Relaxed structures: SiC

The amount of Al in SiC was varied, by putting it in place of one Si atom (site 1 of 4) in cells of 48 and 16 atoms. In each cell the atoms and the lattice relaxed.

Al substituting for Si (site 1 of 4) in SiC (P63mc), 4.17% Al, relaxed in PBEsol (VASP):
{"group": "P31m", "cell": {"a": 5.348, "c": 20.2}, "sites": [["Al", "1a", 0, 0, 0.8753], ["C", "1a", 0, 0, 0.3444], ["C", "1a", 0, 0, 0.7186], ["C", "1a", 0, 0, 0.9736], ["C", "2b", "1/3", "2/3", 0.3443], ["C", "2b", "1/3", "2/3", 0.7171], ["C", "2b", "1/3", "2/3", 0.9695], ["C", "3c", 0, 0.333, 0.2195], ["C", "3c", 0, 0.3335, 0.4686], ["C", "3c", 0, 0.3499, 0.8421], ["C", "3c", 0, 0.6652, 0.0951], ["C", "3c", 0, 0.667, 0.5931], ["Si", "1a", 0, 0, 0.2504], ["Si", "1a", 0, 0, 0.6248], ["Si", "2b", "1/3", "2/3", 0.2503], ["Si", "2b", "1/3", "2/3", 0.6241], ["Si", "2b", "1/3", "2/3", 0.8753], ["Si", "3c", 0, 0.3328, 0.1255], ["Si", "3c", 0, 0.3334, 0.375], ["Si", "3c", 0, 0.336, 0.7498], ["Si", "3c", 0, 0.6669, 0.4996], ["Si", "3c", 0, 0.6677, 0.0008]]}

Al substituting for Si (site 1 of 4) in SiC (P63mc), 12.5% Al, spin-polarized, relaxed in PBEsol (VASP):
16
Lattice="3.0855 0 0 -1.5428 2.6722 0 0 0 20.4992" pbc="T T T"
Si 0 0 0.117
C 0 0 2.023
Si 1.543 0.891 2.645
C 1.543 0.891 4.541
Si 0 1.781 5.17
C 0 1.781 7.067
Si 1.543 0.891 7.692
C 1.543 0.891 9.581
Si 0 0 10.209
C 0 0 12.097
Si 0 1.781 12.727
C 0 1.781 14.613
Si 1.543 0.891 15.271
C 1.543 0.891 17.119
Al 0 1.781 18.027
C 0 1.781 20.01
